Relaxed structures: TbNi4Au

In TbNi4Au, every Ni atom was replaced by Mn, Fe, Co or Pt. Each began in the structure of TbNi4Au, and the atoms and the lattice relaxed within its symmetry.

TbNi4Au (F-43m), spin-polarized, relaxed in PBEsol (VASP):
{"group": "F-43m", "cell": {"a": 6.85}, "sites": [["Au", "4c", 0.25, 0.25, 0.25], ["Ni", "16e", 0.1244, 0.1244, 0.6244], ["Tb", "4a", 0, 0, 0]]}

TbPt4Au (F-43m), held on the lattice of TbNi4Au, spin-polarized, relaxed in PBEsol (VASP):
{"group": "F-43m", "cell": {"a": 6.85}, "sites": [["Au", "4c", 0.25, 0.25, 0.25], ["Pt", "16e", 0.1247, 0.1247, 0.6247], ["Tb", "4a", 0, 0, 0]]}
